Relaxed structures: MgTiIrGa

In MgTiIrGa, every Mg atom was replaced by Zn, Sr or Ba. Each began in the structure of MgTiIrGa, and the atoms and the lattice relaxed within its symmetry.

MgTiIrGa (F-43m), relaxed in TM (VASP):
{"group": "F-43m", "cell": {"a": 6.186}, "sites": [["Ga", "4d", 0.25, 0.25, 0.75], ["Ir", "4b", 0, 0, 0.5], ["Mg", "4a", 0, 0, 0], ["Ti", "4c", 0.25, 0.25, 0.25]]}

ZnTiIrGa (F-43m), relaxed in TM (VASP):
{"group": "F-43m", "cell": {"a": 6.109}, "sites": [["Ga", "4d", 0.25, 0.25, 0.75], ["Ir", "4b", 0, 0, 0.5], ["Ti", "4c", 0.25, 0.25, 0.25], ["Zn", "4a", 0, 0, 0]]}

ZnTiIrGa (F-43m), relaxed in LDA (SIESTA):
{"group": "F-43m", "cell": {"a": 6.056}, "sites": [["Ga", "4d", 0.25, 0.25, 0.75], ["Ir", "4b", 0, 0, 0.5], ["Ti", "4c", 0.25, 0.25, 0.25], ["Zn", "4a", 0, 0, 0]]}

SrTiIrGa (F-43m), unstable to distortion according to a learned potential, relaxed in TM (VASP):
{"group": "F-43m", "cell": {"a": 6.577}, "sites": [["Ga", "4d", 0.25, 0.25, 0.75], ["Ir", "4b", 0, 0, 0.5], ["Sr", "4a", 0, 0, 0], ["Ti", "4c", 0.25, 0.25, 0.25]]}

SrTiIrGa (F-43m), unstable to distortion according to a learned potential, relaxed in LDA (SIESTA):
{"group": "F-43m", "cell": {"a": 6.492}, "sites": [["Ga", "4d", 0.25, 0.25, 0.75], ["Ir", "4b", 0, 0, 0.5], ["Sr", "4a", 0, 0, 0], ["Ti", "4c", 0.25, 0.25, 0.25]]}

BaTiIrGa (F-43m), unstable to distortion according to a learned potential, relaxed in TM (VASP):
{"group": "F-43m", "cell": {"a": 6.721}, "sites": [["Ba", "4a", 0, 0, 0], ["Ga", "4d", 0.25, 0.25, 0.75], ["Ir", "4b", 0, 0, 0.5], ["Ti", "4c", 0.25, 0.25, 0.25]]}

ZnTiIrGa (F-43m), held on the lattice of MgTiIrGa, relaxed in PBEsol (Quantum ESPRESSO):
{"group": "F-43m", "cell": {"a": 6.176}, "sites": [["Ga", "4d", 0.25, 0.25, 0.75], ["Ir", "4b", 0, 0, 0.5], ["Ti", "4c", 0.25, 0.25, 0.25], ["Zn", "4a", 0, 0, 0]]}

ZnTiIrGa (F-43m), held on the lattice of MgTiIrGa, relaxed in TM (VASP):
{"group": "F-43m", "cell": {"a": 6.186}, "sites": [["Ga", "4d", 0.25, 0.25, 0.75], ["Ir", "4b", 0, 0, 0.5], ["Ti", "4c", 0.25, 0.25, 0.25], ["Zn", "4a", 0, 0, 0]]}

ZnTiIrGa (F-43m), held on the lattice of MgTiIrGa, relaxed in LDA (SIESTA):
{"group": "F-43m", "cell": {"a": 6.136}, "sites": [["Ga", "4d", 0.25, 0.25, 0.75], ["Ir", "4b", 0, 0, 0.5], ["Ti", "4c", 0.25, 0.25, 0.25], ["Zn", "4a", 0, 0, 0]]}
